In3Ga2Sb4As (Imm2)

This crystal was derived from In3Ga2P4As (Imm2; itself made from InP by substitution) by replacing P by Sb.

Method
The geometry is from PBEsol (VASP, 520 eV cutoff) under symmetry constraints. Single-point runs followed with LAK (VASP). Values from the machine-learned potential PET-OMat-S follow a separate relaxation.

Computing times, on virtual CPUs of a shared server
Method | k-points | One run
PBEsol (VASP) | 6×6×6 | 3 min on 4 CPUs
LAK (VASP) | 6×6×6 | 6.6 min on 8 CPUs
PET-OMat-S | n/a | under 1 s on 1 CPU
One run is the wall time to compute the 10-atom cell from scratch, at fixed geometry with those k-points, plus any analysis of its bands, orbitals and charges, which differs between methods.

Structure
The crystal is orthorhombic (Imm2). Its primitive cell in JSON:
{"lattice_angstrom": [[0.0, -4.4331, 0.0], [-4.4438, 0.0, 0.0], [2.2219, -2.2165, -15.672]], "species": ["Sb", "Sb", "Sb", "Sb", "Ga", "Ga", "As", "In", "In", "In"], "fractional": [[0.8431, 0.6569, 0.3139], [0.6539, 0.8461, 0.6921], [0.0459, 0.4541, 0.9083], [0.4513, 0.0487, 0.0974], [0.9987, 0.0013, 0.0026], [0.7962, 0.2038, 0.4076], [0.2553, 0.2447, 0.4893], [0.3972, 0.6028, 0.2056], [0.2081, 0.7919, 0.5838], [0.6003, 0.3997, 0.7994]]}

Properties
Property | PBEsol | PET-OMat-S | LAK
Band gap (eV) | 0.00 | n/a | 0.24
Formation energy (eV/atom) | −0.090 | −0.127 | n/a
Volume per atom (Å³) | 30.87 | 32.48 | n/a
Bulk modulus (GPa) | n/a | 41 | n/a

It has no band gap in PBEsol.

Stability
At 0 K, PET-OMat-S finds no imaginary vibration in a supercell of 40 atoms.